Relaxed structures: Al3GaO6

In Al3GaO6, one Al atom in 12 (site 2 of 3) was replaced by Zn, Sn or Pb. All runs used one cell of 40 atoms, in which the atoms and the lattice relaxed.

Zn substituting for Al (site 2 of 3) in Al3GaO6 (R3), 1 in 12, spin-polarized, relaxed in PBE (VASP):
{"group": "R3", "cell": {"a": 9.79, "c": 13.322}, "sites": [["Al", "3a", 0, 0, 0.3498], ["Al", "3a", 0, 0, 0.6508], ["Al", "9b", 0.0004, 0.5008, 0.1462], ["Al", "9b", 0.0006, 0.5016, 0.6509], ["Al", "9b", 0.0033, 0.5014, 0.3511], ["Ga", "3a", 0, 0, 0.8584], ["Ga", "9b", 0.0002, 0.4997, 0.8583], ["O", "9b", 0.0102, 0.3335, 0.0821], ["O", "9b", 0.0129, 0.8228, 0.0782], ["O", "9b", 0.0203, 0.6801, 0.5819], ["O", "9b", 0.0213, 0.1798, 0.5838], ["O", "9b", 0.1565, 0.1528, 0.7467], ["O", "9b", 0.1575, 0.0049, 0.2561], ["O", "9b", 0.1599, 0.4797, 0.5847], ["O", "9b", 0.1654, 0.6753, 0.0808], ["Zn", "3a", 0, 0, 0.1391]]}

Sn substituting for Al (site 2 of 3) in Al3GaO6 (R3), 1 in 12, spin-polarized, relaxed in PBE (VASP):
{"group": "R3", "cell": {"a": 9.879, "c": 13.415}, "sites": [["Al", "3a", 0, 0, 0.354], ["Al", "3a", 0, 0, 0.6528], ["Al", "9b", 0.0076, 0.5032, 0.3497], ["Al", "9b", 0.1658, 0.832, 0.4784], ["Al", "9b", 0.1659, 0.83, 0.9833], ["Ga", "3a", 0, 0, 0.8596], ["Ga", "9b", 0.1698, 0.3411, 0.1922], ["O", "9b", 0.001, 0.3444, 0.75], ["O", "9b", 0.0124, 0.8083, 0.0762], ["O", "9b", 0.0198, 0.681, 0.5804], ["O", "9b", 0.0229, 0.1791, 0.5849], ["O", "9b", 0.1557, 0.1507, 0.7467], ["O", "9b", 0.1576, 0.0019, 0.2572], ["O", "9b", 0.1597, 0.4799, 0.5859], ["O", "9b", 0.1676, 0.674, 0.0817], ["Sn", "3a", 0, 0, 0.1336]]}

Pb substituting for Al (site 2 of 3) in Al3GaO6 (R3), 1 in 12, spin-polarized, relaxed in PBE (VASP):
{"group": "R3", "cell": {"a": 9.909, "c": 13.445}, "sites": [["Al", "3a", 0, 0, 0.3525], ["Al", "3a", 0, 0, 0.6527], ["Al", "9b", 0.0006, 0.5021, 0.1447], ["Al", "9b", 0.0095, 0.504, 0.3494], ["Al", "9b", 0.1661, 0.8285, 0.9827], ["Ga", "3a", 0, 0, 0.8589], ["Ga", "9b", 0.1693, 0.3415, 0.1924], ["O", "9b", 0.0021, 0.3444, 0.7513], ["O", "9b", 0.0127, 0.7997, 0.0755], ["O", "9b", 0.0195, 0.6818, 0.5796], ["O", "9b", 0.023, 0.1791, 0.5853], ["O", "9b", 0.1554, 0.1494, 0.7469], ["O", "9b", 0.1588, 0.0004, 0.2591], ["O", "9b", 0.1609, 0.4813, 0.5878], ["O", "9b", 0.169, 0.6734, 0.0819], ["Pb", "3a", 0, 0, 0.1264]]}
